Relaxed structures: W3Mo2

Biaxial strain was applied to W3Mo2 in the (001) plane. Positive strain is tensile. Indices refer to the conventional cell of the ordered crystal (C2/m). On the cubic axes of the simpler crystal in which Mo and W aren't told apart, (001) is of the type {310}. The atoms and the rest of the lattice relaxed, so that the only stress is the imposed one.

W3Mo2 (C2/m), -1.6% biaxial strain in the (001) plane, relaxed in r2SCAN (VASP):
{"group": "C2/m", "cell": {"a": 9.85, "b": 3.114, "c": 7.056, "beta": 134.07}, "sites": [["Mo", "4i", 0.2003, 0.5, 0.6], ["W", "2b", 0, 0.5, 0], ["W", "4i", 0.1002, 0, 0.7995]]}

W3Mo2 (C2/m), -1.6% biaxial strain in the (001) plane, relaxed in PBEsol (GPAW):
{"group": "C2/m", "cell": {"a": 9.786, "b": 3.091, "c": 7.015, "beta": 134.11}, "sites": [["Mo", "4i", 0.2002, 0.5, 0.6], ["W", "2b", 0, 0.5, 0], ["W", "4i", 0.1001, 0, 0.7994]]}

W3Mo2 (C2/m), -0.8% biaxial strain in the (001) plane, relaxed in r2SCAN (VASP):
{"group": "C2/m", "cell": {"a": 9.93, "b": 3.139, "c": 7.066, "beta": 134.52}, "sites": [["Mo", "4i", 0.2003, 0.5, 0.6001], ["W", "2b", 0, 0.5, 0], ["W", "4i", 0.1002, 0, 0.7995]]}

W3Mo2 (C2/m), -0.8% biaxial strain in the (001) plane, relaxed in PBEsol (GPAW):
{"group": "C2/m", "cell": {"a": 9.865, "b": 3.116, "c": 7.022, "beta": 134.55}, "sites": [["Mo", "4i", 0.2002, 0.5, 0.6001], ["W", "2b", 0, 0.5, 0], ["W", "4i", 0.1001, 0, 0.7995]]}

W3Mo2 (C2/m), +0.8% biaxial strain in the (001) plane, relaxed in r2SCAN (VASP):
{"group": "C2/m", "cell": {"a": 9.952, "b": 3.19, "c": 7.079, "beta": 134.55}, "sites": [["Mo", "4i", 0.1, 0, 0.8002], ["W", "2b", 0, 0.5, 0], ["W", "4i", 0.1995, 0.5, 0.5994]]}

W3Mo2 (C2/m), +0.8% biaxial strain in the (001) plane, relaxed in PBEsol (GPAW):
{"group": "C2/m", "cell": {"a": 9.886, "b": 3.167, "c": 7.034, "beta": 134.55}, "sites": [["Mo", "4i", 0.0999, 0, 0.8001], ["W", "2b", 0, 0.5, 0], ["W", "4i", 0.1996, 0.5, 0.5996]]}

W3Mo2 (C2/m), +1.6% biaxial strain in the (001) plane, relaxed in r2SCAN (VASP):
{"group": "C2/m", "cell": {"a": 9.893, "b": 3.215, "c": 7.078, "beta": 134.08}, "sites": [["Mo", "4i", 0.0999, 0, 0.8001], ["W", "2b", 0, 0.5, 0], ["W", "4i", 0.1996, 0.5, 0.5995]]}

W3Mo2 (C2/m), +1.6% biaxial strain in the (001) plane, relaxed in PBEsol (GPAW):
{"group": "C2/m", "cell": {"a": 9.825, "b": 3.192, "c": 7.033, "beta": 134.08}, "sites": [["Mo", "4i", 0.0998, 0, 0.7999], ["W", "2b", 0, 0.5, 0], ["W", "4i", 0.1997, 0.5, 0.5998]]}

W3Mo2 (C2/m), +1.6% biaxial strain in the (001) plane, other dimensions held, relaxed in r2SCAN (VASP):
{"group": "C2/m", "cell": {"a": 10.013, "b": 3.215, "c": 7.135, "beta": 134.55}, "sites": [["Mo", "4i", 0.2002, 0.5, 0.8001], ["W", "2b", 0, 0.5, 0], ["W", "4i", 0.1001, 0, 0.4005]]}

W3Mo2 (C2/m), +1.6% biaxial strain in the (001) plane, other dimensions held, relaxed in PBEsol (GPAW):
{"group": "C2/m", "cell": {"a": 9.947, "b": 3.192, "c": 7.089, "beta": 134.55}, "sites": [["Mo", "4i", 0.2001, 0.5, 0.7999], ["W", "2b", 0, 0.5, 0], ["W", "4i", 0.1001, 0, 0.4003]]}
